Crystal record: Sc4Ir2Si (R-3m)

The starting structure is a calculated one from the Alexandria database (agm006003781).

Our DFT code relaxed the cell in r2SCAN, with our DFT code's soft PAW datasets, plane waves to 500 eV, Gaussian smearing of 0.1 eV. A copy was also relaxed with PBEsol (our DFT code) and the machine-learned potential MACE-MPA-0.

Computing times, on virtual CPUs of a shared AMD EPYC server
Method | k-points | One run
r2SCAN (our DFT code) | 10×10×10 | 89 s on 1 CPU
r2SCAN (VASP) | 10×10×10 | not given
PBEsol (our DFT code) | 10×10×10 | 53 s on 1 CPU
v2-sregTM (VASP) | 10×10×10 | not given
r2SCAN+SOC (our DFT code) | 10×10×10 | 97 s on 2 CPUs
HSE06 (our DFT code) | 10×10×10 | 42 s on 16 CPUs
MACE-MPA-0 | n/a | under 1 s on 1 CPU
One run is the wall time to compute the 7-atom cell from scratch, at fixed geometry with those k-points, plus any analysis of its bands, orbitals and charges, which differs between methods.

The density of states is a broadened average over interpolated bands, and can be 20% or more from the value at the Fermi level itself.

The crystal is trigonal (R-3m). Its primitive cell in fractional coordinates:
a, b, c = 4.533, 4.533, 7.842 Å; α, β, γ = 90°, 106.8°, 120°
Si 0 0 0
Sc 0.2585 0.1293 0.3878
Sc 0.7415 0.8707 0.6122
Sc 0.764 0.382 0.146
Sc 0.236 0.618 0.854
Ir 0.5065 0.2532 0.7597
Ir 0.4935 0.7468 0.2403

Formation energy (eV/atom): r2SCAN gives −0.884, PBEsol gives −0.794, MACE-MPA-0 gives −0.757
Volume per atom (Å³): r2SCAN gives 18.79, PBEsol gives 18.37, MACE-MPA-0 gives 18.83
Bulk modulus (GPa): PBEsol gives 126, MACE-MPA-0 gives 106
Density of states at E_F (states/eV per atom): r2SCAN gives 0.46, PBEsol gives 0.48
Shear modulus (GPa): PBEsol gives 40, MACE-MPA-0 gives 30
Debye temperature from elasticity (K): PBEsol gives 289, MACE-MPA-0 gives 255
Highest phonon at Γ (cm⁻¹): PBEsol gives 311, MACE-MPA-0 gives 268

It has no band gap in r2SCAN. It has none in HSE06 either.

At 0 K, PBEsol finds no imaginary vibration at the zone centre, though MACE-MPA-0 finds it unstable, with imaginary vibration in a supercell of 56 atoms (down to 44i cm⁻¹).